Relaxed structures: MoVS4

One point defect at a time was put into MoVS4: Mo-on-V antisite; Mo vacancy; H interstitial. The perfect cell has 24 atoms. Its lattice was held, and the atoms relaxed.

A neutral Mo-on-V antisite in MoVS4 (P-6m2), 24-atom cell, spin-polarized, relaxed in PBE+D3(BJ) (GPAW):
{"group": "P-6m2", "cell": {"a": 6.293, "c": 11.813}, "sites": [["Mo", "1a", 0, 0, 0], ["Mo", "1d", "1/3", "2/3", 0.5], ["Mo", "3k", 0.3334, 0.1667, 0.5], ["S", "2g", 0, 0, 0.3675], ["S", "2h", "1/3", "2/3", 0.1251], ["S", "6n", 0.0002, 0.5001, 0.3676], ["S", "6n", 0.3394, 0.1697, 0.1275], ["V", "3j", 0.5002, 0.0003, 0]]}

A neutral Mo vacancy in MoVS4 (P-6m2), 24-atom cell, spin-polarized, relaxed in PBE+D3(BJ) (GPAW):
{"group": "P-6m2", "cell": {"a": 6.293, "c": 11.813}, "sites": [["Mo", "3k", 0.0066, 0.5033, 0.5], ["S", "2g", 0, 0, 0.1257], ["S", "2i", "2/3", "1/3", 0.3689], ["S", "6n", 0.1675, 0.335, 0.3689], ["S", "6n", 0.5001, 0.0001, 0.1259], ["V", "1e", "2/3", "1/3", 0], ["V", "3j", 0.1667, 0.3334, 0]]}

A neutral H interstitial in MoVS4 (P-6m2), 24-atom cell, relaxed in PBE+D3(BJ) (GPAW):
{"group": "P3m1", "cell": {"a": 6.293, "c": 11.813}, "sites": [["H", "1c", "2/3", "1/3", 0.2238], ["Mo", "1c", "2/3", "1/3", 0.5025], ["Mo", "3d", 0.167, 0.3339, 0.5024], ["S", "1b", "1/3", "2/3", 0.3696], ["S", "1b", "1/3", "2/3", 0.635], ["S", "1c", "2/3", "1/3", 0.1077], ["S", "1c", "2/3", "1/3", 0.8801], ["S", "3d", 0.1675, 0.335, 0.1251], ["S", "3d", 0.1675, 0.335, 0.8703], ["S", "3d", 0.3323, 0.1662, 0.3701], ["S", "3d", 0.3336, 0.1668, 0.6349], ["V", "1b", "1/3", "2/3", 0.9968], ["V", "3d", 0.3121, 0.156, 0.9969]]}
